Relaxed structures: Mo2P3

In Mo2P3, one P atom in 21 (6-fold site) was replaced by As, Se or Te. All runs used one cell of 35 atoms, in which the atoms and the lattice relaxed.

Mo2P3 (P-6m2), relaxed in r2SCAN:
{"group": "P-6m2", "cell": {"a": 3.313, "c": 8.196}, "sites": [["Mo", "2g", 0, 0, 0.19], ["P", "1c", "1/3", "2/3", 0], ["P", "2h", "1/3", "2/3", 0.3675]]}

Mo2P3 (P-6m2), relaxed in PBEsol:
{"group": "P-6m2", "cell": {"a": 3.27, "c": 8.218}, "sites": [["Mo", "2g", 0, 0, 0.1897], ["P", "1e", "2/3", "1/3", 0], ["P", "2i", "2/3", "1/3", 0.368]]}

Mo2P3 (P-6m2), relaxed in r2SCAN+D3(BJ):
{"group": "P-6m2", "cell": {"a": 3.29, "c": 8.18}, "sites": [["Mo", "2g", 0, 0, 0.1902], ["P", "1e", "2/3", "1/3", 0], ["P", "2i", "2/3", "1/3", 0.3681]]}

As substituting for P (6-fold site) in Mo2P3 (P-6m2), 1 in 21, relaxed in r2SCAN:
{"group": "P-6", "cell": {"a": 8.786, "c": 8.215}, "sites": [["As", "1e", "2/3", "1/3", 0], ["Mo", "2g", 0, 0, 0.19], ["Mo", "6l", 0.1421, 0.4293, 0.19], ["Mo", "6l", 0.423, 0.2844, 0.1927], ["P", "2i", "2/3", "1/3", 0.3667], ["P", "3j", 0.0965, 0.6209, 0], ["P", "3j", 0.2373, 0.047, 0], ["P", "6l", 0.0975, 0.6211, 0.3679], ["P", "6l", 0.2365, 0.046, 0.3679]]}

As substituting for P (6-fold site) in Mo2P3 (P-6m2), 1 in 21, relaxed in PBEsol:
{"group": "P-6", "cell": {"a": 8.673, "c": 8.238}, "sites": [["As", "1e", "2/3", "1/3", 0], ["Mo", "2g", 0, 0, 0.1895], ["Mo", "6l", 0.142, 0.4293, 0.1896], ["Mo", "6l", 0.4229, 0.2844, 0.1925], ["P", "2i", "2/3", "1/3", 0.3671], ["P", "3j", 0.0964, 0.621, 0], ["P", "3j", 0.2373, 0.047, 0], ["P", "6l", 0.0977, 0.6212, 0.3684], ["P", "6l", 0.2363, 0.0458, 0.3685]]}

As substituting for P (6-fold site) in Mo2P3 (P-6m2), 1 in 21, relaxed in r2SCAN+D3(BJ):
{"group": "P-6", "cell": {"a": 8.726, "c": 8.199}, "sites": [["As", "1e", "2/3", "1/3", 0], ["Mo", "2g", 0, 0, 0.1901], ["Mo", "6l", 0.142, 0.4292, 0.1901], ["Mo", "6l", 0.4231, 0.2844, 0.1929], ["P", "2i", "2/3", "1/3", 0.3673], ["P", "3j", 0.0964, 0.6209, 0], ["P", "3j", 0.2373, 0.047, 0], ["P", "6l", 0.0976, 0.6212, 0.3685], ["P", "6l", 0.2365, 0.046, 0.3685]]}

Se substituting for P (6-fold site) in Mo2P3 (P-6m2), 1 in 21, relaxed in r2SCAN:
{"group": "P-6", "cell": {"a": 8.79, "c": 8.228}, "sites": [["Mo", "2g", 0, 0, 0.1898], ["Mo", "6l", 0.1414, 0.4289, 0.19], ["Mo", "6l", 0.4224, 0.2845, 0.1925], ["P", "2i", "2/3", "1/3", 0.3671], ["P", "3j", 0.098, 0.6218, 0], ["P", "3j", 0.2365, 0.0465, 0], ["P", "6l", 0.0978, 0.6218, 0.3676], ["P", "6l", 0.2365, 0.0466, 0.3678], ["Se", "1e", "2/3", "1/3", 0]]}

Se substituting for P (6-fold site) in Mo2P3 (P-6m2), 1 in 21, relaxed in PBEsol:
{"group": "P-6", "cell": {"a": 8.668, "c": 8.261}, "sites": [["Mo", "2i", "2/3", "1/3", 0.1895], ["Mo", "6l", 0.0893, 0.4715, 0.1922], ["Mo", "6l", 0.2377, 0.1918, 0.1896], ["P", "2h", "1/3", "2/3", 0.3675], ["P", "3j", 0.045, 0.2355, 0], ["P", "3j", 0.4766, 0.3797, 0], ["P", "6l", 0.045, 0.2355, 0.3684], ["P", "6l", 0.4766, 0.3797, 0.3685], ["Se", "1c", "1/3", "2/3", 0]]}

Se substituting for P (6-fold site) in Mo2P3 (P-6m2), 1 in 21, relaxed in r2SCAN+D3(BJ):
{"group": "P-6", "cell": {"a": 8.727, "c": 8.214}, "sites": [["Mo", "2h", "1/3", "2/3", 0.19], ["Mo", "6l", 0.0488, 0.8047, 0.1927], ["Mo", "6l", 0.4747, 0.0956, 0.1902], ["P", "2g", 0, 0, 0.3677], ["P", "3j", 0.1432, 0.4301, 0], ["P", "3j", 0.4313, 0.2885, 0], ["P", "6l", 0.1434, 0.4302, 0.3684], ["P", "6l", 0.4311, 0.2884, 0.3683], ["Se", "1a", 0, 0, 0]]}

Te substituting for P (6-fold site) in Mo2P3 (P-6m2), 1 in 21, relaxed in r2SCAN:
{"group": "P-6", "cell": {"a": 8.838, "c": 8.259}, "sites": [["Mo", "2g", 0, 0, 0.1897], ["Mo", "6l", 0.1412, 0.7111, 0.1899], ["Mo", "6l", 0.4124, 0.1304, 0.1965], ["P", "2i", "2/3", "1/3", 0.3654], ["P", "3j", 0.1, 0.4753, 0], ["P", "3j", 0.2347, 0.1897, 0], ["P", "6l", 0.1017, 0.4775, 0.3683], ["P", "6l", 0.2332, 0.1906, 0.3685], ["Te", "1e", "2/3", "1/3", 0]]}

Te substituting for P (6-fold site) in Mo2P3 (P-6m2), 1 in 21, relaxed in PBEsol:
{"group": "P-6", "cell": {"a": 8.711, "c": 8.295}, "sites": [["Mo", "2i", "2/3", "1/3", 0.1895], ["Mo", "6l", 0.0789, 0.4637, 0.1966], ["Mo", "6l", 0.2364, 0.1922, 0.1896], ["P", "2h", "1/3", "2/3", 0.3658], ["P", "3j", 0.0419, 0.2336, 0], ["P", "3j", 0.477, 0.3784, 0], ["P", "6l", 0.0423, 0.2312, 0.3691], ["P", "6l", 0.4758, 0.3754, 0.3693], ["Te", "1c", "1/3", "2/3", 0]]}

Te substituting for P (6-fold site) in Mo2P3 (P-6m2), 1 in 21, relaxed in r2SCAN+D3(BJ):
{"group": "P-6", "cell": {"a": 8.773, "c": 8.246}, "sites": [["Mo", "2g", 0, 0, 0.1899], ["Mo", "6l", 0.1412, 0.4302, 0.1901], ["Mo", "6l", 0.4125, 0.282, 0.1968], ["P", "2i", "2/3", "1/3", 0.366], ["P", "3j", 0.0999, 0.6247, 0], ["P", "3j", 0.2348, 0.0451, 0], ["P", "6l", 0.1018, 0.6242, 0.369], ["P", "6l", 0.2332, 0.0425, 0.3691], ["Te", "1e", "2/3", "1/3", 0]]}
